Relaxed structures: RuFe2Pt

In RuFe2Pt, every Ru atom was replaced by Co, Os or Ir. Each began in the structure of RuFe2Pt, and the atoms and the lattice relaxed within its symmetry.

IrFe2Pt (P4/mmm), spin-polarized, relaxed in PBEsol (GPAW):
{"group": "P4/mmm", "cell": {"a": 3.833, "c": 3.568}, "sites": [["Fe", "2f", 0, 0.5, 0], ["Ir", "1b", 0, 0, 0.5], ["Pt", "1d", 0.5, 0.5, 0.5]]}

CoFe2Pt (P4/mmm), held on the lattice of RuFe2Pt, spin-polarized, relaxed in PBEsol (GPAW):
{"group": "P4/mmm", "cell": {"a": 3.828, "c": 3.504}, "sites": [["Co", "1b", 0, 0, 0.5], ["Fe", "2f", 0, 0.5, 0], ["Pt", "1d", 0.5, 0.5, 0.5]]}
